Relaxed structures: Ba2ZrPbO6

Biaxial strain was applied to Ba2ZrPbO6 in the (001) plane. Positive strain is tensile. The atoms and the rest of the lattice relaxed, so that the only stress is the imposed one.

Ba2ZrPbO6 (Fm-3m), -1% biaxial strain in the (001) plane, relaxed in PBE (Quantum ESPRESSO):
{"group": "I4/mmm", "cell": {"a": 5.991, "c": 8.614}, "sites": [["Ba", "4d", 0, 0.5, 0.25], ["O", "4e", 0, 0, 0.2443], ["O", "8h", 0.2452, 0.2452, 0], ["Pb", "2b", 0, 0, 0.5], ["Zr", "2a", 0, 0, 0]]}

Ba2ZrPbO6 (Fm-3m), -2% biaxial strain in the (001) plane, relaxed in PBE (Quantum ESPRESSO):
{"group": "I4/mmm", "cell": {"a": 5.931, "c": 8.674}, "sites": [["Ba", "4d", 0, 0.5, 0.25], ["O", "4e", 0, 0, 0.2439], ["O", "8h", 0.2456, 0.2456, 0], ["Pb", "2b", 0, 0, 0.5], ["Zr", "2a", 0, 0, 0]]}

Ba2ZrPbO6 (Fm-3m), -3% biaxial strain in the (001) plane, relaxed in PBE (Quantum ESPRESSO):
{"group": "I4/mmm", "cell": {"a": 5.87, "c": 8.739}, "sites": [["Ba", "4d", 0, 0.5, 0.25], ["O", "4e", 0, 0, 0.2434], ["O", "8h", 0.246, 0.246, 0], ["Pb", "2b", 0, 0, 0.5], ["Zr", "2a", 0, 0, 0]]}

Ba2ZrPbO6 (Fm-3m), -3% biaxial strain in the (001) plane, other dimensions held, relaxed in PBE (Quantum ESPRESSO):
{"group": "I4/mmm", "cell": {"a": 5.87, "c": 8.558}, "sites": [["Ba", "4d", 0, 0.5, 0.25], ["O", "4e", 0, 0, 0.2445], ["O", "8h", 0.2459, 0.2459, 0], ["Pb", "2b", 0, 0, 0.5], ["Zr", "2a", 0, 0, 0]]}
